Crystal record: Ti4VSn3 (I4/mmm)

Ti4VSn3 was modelled from Ti4VGa3 (I4/mmm) by replacing Ga by Sn.

r2SCAN: meta-GGA DFT (our DFT code), gave the structure
PBEsol: plane-wave DFT (our DFT code), relaxed for itself
PBEsol+SOC: plane-wave DFT (VASP), at the r2SCAN geometry

Computing times, on virtual CPUs of a shared AMD EPYC server
Method | k-points | One run
r2SCAN (our DFT code) | 9×9×9 | 1.7 min on 2 CPUs
PBEsol (our DFT code) | 9×9×9 | 95 s on 1 CPU
PBEsol+SOC (VASP) | 9×9×9 | not given
MN15-L (VASP) | 9×9×9 | not given
r2SCAN (our DFT code, second run) | 9×9×9 | 89 s on 1 CPU
One run is the wall time to compute the 8-atom cell from scratch, at fixed geometry with those k-points, plus any analysis of its bands, orbitals and charges, which differs between methods.

The cell's proportions changed by 31% as it relaxed. r2SCAN tends to overstate a metal's moments. The density of states is a broadened average over interpolated bands, and can be 20% or more from the value at the Fermi level itself. Bulk Ti4VSn3 was computed with parallel spins. At its relaxed geometry under PBEsol, one antiparallel start ends within 15 meV per magnetic atom, so the true order is left open. That test may not hold for r2SCAN, which finds much larger moments.

The crystal is tetragonal, I4/mmm (No. 139), with a = 4.215 Å, c = 16.389 Å. Its sites are Ti 8g (0, 1/2, 0.1184); V 2a (0, 0, 0); Sn 2b (0, 0, 1/2), 4e (0, 0, 0.2478).

At 0 K, PBEsol finds no imaginary vibration at the zone centre.

Formation energy (eV/atom): r2SCAN gives −0.238, PBEsol gives −0.259
Spin moment per atom (μB): r2SCAN gives 0.02, PBEsol gives 0.03, PBEsol+SOC gives 0.03
Volume per atom (Å³): r2SCAN gives 18.20, PBEsol gives 17.61
Bulk modulus (GPa): r2SCAN gives 109, PBEsol gives 119
Density of states at E_F (states/eV per atom): r2SCAN gives 0.66, PBEsol gives 0.78, PBEsol+SOC gives 0.82

It has no band gap in r2SCAN, and the states at the Fermi level are mainly Ti d. The hybrid HSE06 in our DFT code has no result, as its electronic state failed the program's own checks. The machine-learned potential MACE-MPA-0 has no result, as it relaxes the parent to another structure.